Relaxed structures: C6H8Cl6Cu2N4

Biaxial strain was applied to C6H8Cl6Cu2N4 in the (001) plane. Positive strain is tensile. The atoms and the rest of the lattice relaxed, so that the only stress is the imposed one.

C6H8Cl6Cu2N4 (P-1), spin-polarized, not the ground state, relaxed in r2SCAN+D3(BJ):
{"group": "P-1", "cell": {"a": 3.81, "b": 9.148, "c": 10.687, "alpha": 112.96, "beta": 95.5, "gamma": 100.62}, "sites": [["C", "2i", 0.0026, 0.0196, 0.186], ["C", "2i", 0.0737, 0.0396, 0.958], ["C", "2i", 0.3228, 0.1912, 0.0036], ["Cl", "2i", 0.0806, 0.5413, 0.1786], ["Cl", "2i", 0.2687, 0.6248, 0.6309], ["Cl", "2i", 0.3097, 0.194, 0.5381], ["Cu", "2i", 0.1819, 0.6029, 0.4065], ["H", "2i", 0.1769, 0.131, 0.2644], ["H", "2i", 0.1982, 0.0957, 0.6841], ["H", "2i", 0.4481, 0.6854, 0.1168], ["H", "2i", 0.4565, 0.2806, 0.1056], ["N", "2i", 0.1897, 0.091, 0.7788], ["N", "2i", 0.3847, 0.2177, 0.8929]]}

C6H8Cl6Cu2N4 (P-1), spin-polarized, not the ground state, relaxed in rVV10:
{"group": "P-1", "cell": {"a": 3.865, "b": 9.16, "c": 10.738, "alpha": 112.93, "beta": 96.15, "gamma": 100.56}, "sites": [["C", "2i", 0.1167, 0.0811, 0.0416], ["C", "2i", 0.1877, 0.1656, 0.186], ["C", "2i", 0.3194, 0.1862, 0.9946], ["Cl", "2i", 0.1014, 0.6349, 0.1753], ["Cl", "2i", 0.2219, 0.3485, 0.5371], ["Cl", "2i", 0.3661, 0.0045, 0.6329], ["Cu", "2i", 0.2266, 0.8009, 0.4057], ["H", "2i", 0.0925, 0.1326, 0.2651], ["H", "2i", 0.326, 0.5708, 0.8863], ["H", "2i", 0.3482, 0.1731, 0.8917], ["H", "2i", 0.4768, 0.5896, 0.6842], ["N", "2i", 0.4176, 0.3108, 0.2208], ["N", "2i", 0.4963, 0.3231, 0.105]]}

C6H8Cl6Cu2N4 (P-1), -0.8% biaxial strain in the (001) plane, spin-polarized, not the ground state, relaxed in r2SCAN+D3(BJ):
{"group": "P-1", "cell": {"a": 3.779, "b": 9.074, "c": 10.738, "alpha": 112.7, "beta": 95.78, "gamma": 100.59}, "sites": [["C", "2i", 0.0041, 0.0201, 0.1852], ["C", "2i", 0.0739, 0.0396, 0.958], ["C", "2i", 0.3253, 0.1921, 0.0029], ["Cl", "2i", 0.0793, 0.5402, 0.1795], ["Cl", "2i", 0.2718, 0.6253, 0.6303], ["Cl", "2i", 0.3054, 0.1924, 0.5381], ["Cu", "2i", 0.182, 0.6035, 0.4068], ["H", "2i", 0.1804, 0.1324, 0.2628], ["H", "2i", 0.1968, 0.0956, 0.685], ["H", "2i", 0.4448, 0.684, 0.1174], ["H", "2i", 0.4611, 0.282, 0.1042], ["N", "2i", 0.1894, 0.091, 0.7794], ["N", "2i", 0.3867, 0.2186, 0.8927]]}

C6H8Cl6Cu2N4 (P-1), -0.8% biaxial strain in the (001) plane, spin-polarized, not the ground state, relaxed in rVV10:
{"group": "P-1", "cell": {"a": 3.838, "b": 9.079, "c": 10.781, "alpha": 112.9, "beta": 95.36, "gamma": 100.54}, "sites": [["C", "2i", 0.1173, 0.081, 0.0416], ["C", "2i", 0.1889, 0.1635, 0.1852], ["C", "2i", 0.3215, 0.1881, 0.9952], ["Cl", "2i", 0.1041, 0.6369, 0.1758], ["Cl", "2i", 0.2342, 0.3486, 0.5384], ["Cl", "2i", 0.36, 0.0034, 0.6321], ["Cu", "2i", 0.2252, 0.8008, 0.4056], ["H", "2i", 0.0932, 0.1286, 0.2636], ["H", "2i", 0.3217, 0.5685, 0.8859], ["H", "2i", 0.3509, 0.1769, 0.893], ["H", "2i", 0.4754, 0.5912, 0.6853], ["N", "2i", 0.4203, 0.3096, 0.22], ["N", "2i", 0.4993, 0.3243, 0.1051]]}

C6H8Cl6Cu2N4 (P-1), -1.6% biaxial strain in the (001) plane, spin-polarized, not the ground state, relaxed in r2SCAN+D3(BJ):
{"group": "P-1", "cell": {"a": 3.748, "b": 9.0, "c": 10.792, "alpha": 112.32, "beta": 96.11, "gamma": 100.59}, "sites": [["C", "2i", 0.0037, 0.0208, 0.1843], ["C", "2i", 0.0743, 0.0396, 0.958], ["C", "2i", 0.3272, 0.1932, 0.0023], ["Cl", "2i", 0.0769, 0.5392, 0.1805], ["Cl", "2i", 0.2755, 0.6257, 0.6295], ["Cl", "2i", 0.3012, 0.1911, 0.5385], ["Cu", "2i", 0.1817, 0.6041, 0.407], ["H", "2i", 0.1807, 0.134, 0.2612], ["H", "2i", 0.1981, 0.0956, 0.6862], ["H", "2i", 0.4409, 0.6823, 0.1179], ["H", "2i", 0.4639, 0.2839, 0.1028], ["N", "2i", 0.1911, 0.0911, 0.7802], ["N", "2i", 0.3892, 0.2198, 0.8925]]}

C6H8Cl6Cu2N4 (P-1), -1.6% biaxial strain in the (001) plane, spin-polarized, not the ground state, relaxed in rVV10:
{"group": "P-1", "cell": {"a": 3.807, "b": 9.006, "c": 10.832, "alpha": 112.83, "beta": 94.71, "gamma": 100.54}, "sites": [["C", "2i", 0.1176, 0.0811, 0.0416], ["C", "2i", 0.1884, 0.1615, 0.1842], ["C", "2i", 0.3235, 0.1903, 0.9962], ["Cl", "2i", 0.1062, 0.6392, 0.1766], ["Cl", "2i", 0.2429, 0.3495, 0.5393], ["Cl", "2i", 0.3553, 0.0022, 0.6313], ["Cu", "2i", 0.2241, 0.8007, 0.4056], ["H", "2i", 0.0915, 0.1245, 0.2617], ["H", "2i", 0.3186, 0.5658, 0.8848], ["H", "2i", 0.3542, 0.1809, 0.895], ["H", "2i", 0.4762, 0.5926, 0.6862], ["N", "2i", 0.4209, 0.3087, 0.2195], ["N", "2i", 0.4988, 0.6742, 0.8943]]}

C6H8Cl6Cu2N4 (P-1), -2.4% biaxial strain in the (001) plane, spin-polarized, not the ground state, relaxed in r2SCAN+D3(BJ):
{"group": "P-1", "cell": {"a": 3.718, "b": 8.928, "c": 10.848, "alpha": 112.77, "beta": 94.49, "gamma": 100.59}, "sites": [["C", "2i", 0.1175, 0.0816, 0.0416], ["C", "2i", 0.1851, 0.1621, 0.183], ["C", "2i", 0.3264, 0.192, 0.997], ["Cl", "2i", 0.1091, 0.6429, 0.1815], ["Cl", "2i", 0.2406, 0.3497, 0.5392], ["Cl", "2i", 0.349, 0.0023, 0.6286], ["Cu", "2i", 0.2268, 0.8024, 0.4071], ["H", "2i", 0.086, 0.1245, 0.2597], ["H", "2i", 0.3171, 0.5631, 0.884], ["H", "2i", 0.3609, 0.1833, 0.897], ["H", "2i", 0.4809, 0.5915, 0.689], ["N", "2i", 0.4175, 0.3101, 0.2177], ["N", "2i", 0.4988, 0.6722, 0.8943]]}

C6H8Cl6Cu2N4 (P-1), -2.4% biaxial strain in the (001) plane, spin-polarized, not the ground state, relaxed in rVV10:
{"group": "P-1", "cell": {"a": 3.776, "b": 8.933, "c": 10.861, "alpha": 112.3, "beta": 94.66, "gamma": 100.54}, "sites": [["C", "2i", 0.118, 0.0812, 0.0412], ["C", "2i", 0.1872, 0.1615, 0.1827], ["C", "2i", 0.3267, 0.1909, 0.9955], ["Cl", "2i", 0.112, 0.6411, 0.1782], ["Cl", "2i", 0.2349, 0.354, 0.5387], ["Cl", "2i", 0.3535, 0.0002, 0.6304], ["Cu", "2i", 0.2286, 0.7997, 0.4062], ["H", "2i", 0.0879, 0.1239, 0.2599], ["H", "2i", 0.3131, 0.5646, 0.8869], ["H", "2i", 0.3597, 0.1817, 0.8948], ["H", "2i", 0.475, 0.5923, 0.6894], ["N", "2i", 0.4215, 0.3091, 0.2171], ["N", "2i", 0.4955, 0.6734, 0.8962]]}

C6H8Cl6Cu2N4 (P-1), -2.4% biaxial strain in the (001) plane, other dimensions held, spin-polarized, not the ground state, relaxed in r2SCAN+D3(BJ):
{"group": "P-1", "cell": {"a": 3.718, "b": 8.928, "c": 10.64, "alpha": 112.57, "beta": 95.25, "gamma": 100.59}, "sites": [["C", "2i", 0.0029, 0.9794, 0.8139], ["C", "2i", 0.0771, 0.0398, 0.9578], ["C", "2i", 0.3327, 0.1937, 0.0031], ["Cl", "2i", 0.0695, 0.5377, 0.1782], ["Cl", "2i", 0.2767, 0.6265, 0.6308], ["Cl", "2i", 0.3018, 0.1889, 0.5362], ["Cu", "2i", 0.1795, 0.6049, 0.4069], ["H", "2i", 0.1751, 0.1339, 0.2638], ["H", "2i", 0.2126, 0.0973, 0.6832], ["H", "2i", 0.4265, 0.6807, 0.1182], ["H", "2i", 0.4679, 0.284, 0.1049], ["N", "2i", 0.203, 0.0918, 0.7783], ["N", "2i", 0.3999, 0.2207, 0.8922]]}

C6H8Cl6Cu2N4 (P-1), -2.4% biaxial strain in the (001) plane, other dimensions held, spin-polarized, not the ground state, relaxed in rVV10:
{"group": "P-1", "cell": {"a": 3.776, "b": 8.933, "c": 10.683, "alpha": 112.29, "beta": 96.24, "gamma": 100.54}, "sites": [["C", "2i", 0.1198, 0.0816, 0.0418], ["C", "2i", 0.191, 0.1648, 0.1861], ["C", "2i", 0.3297, 0.1894, 0.9953], ["Cl", "2i", 0.1132, 0.6386, 0.1751], ["Cl", "2i", 0.2276, 0.3512, 0.5348], ["Cl", "2i", 0.3582, 0.0026, 0.6327], ["Cu", "2i", 0.23, 0.7994, 0.4063], ["H", "2i", 0.0905, 0.1294, 0.2645], ["H", "2i", 0.3047, 0.5644, 0.8848], ["H", "2i", 0.3615, 0.1775, 0.8926], ["H", "2i", 0.4647, 0.5871, 0.6833], ["N", "2i", 0.4287, 0.3124, 0.2213], ["N", "2i", 0.489, 0.6729, 0.8941]]}
